Relaxed structures: CuMn7C2

In CuMn7C2, every Mn atom was replaced by Fe, Ni or Zn. Each began in the structure of CuMn7C2, and the atoms and the lattice relaxed within its symmetry.

CuZn7C2 (P4/mmm), held on the lattice of CuMn7C2, relaxed in LDA:
{"group": "P4/mmm", "cell": {"a": 5.228, "c": 3.691}, "sites": [["C", "1b", 0, 0, 0.5], ["C", "1d", 0.5, 0.5, 0.5], ["Cu", "1a", 0, 0, 0], ["Zn", "1c", 0.5, 0.5, 0], ["Zn", "2f", 0, 0.5, 0], ["Zn", "4k", 0.2489, 0.2489, 0.5]]}
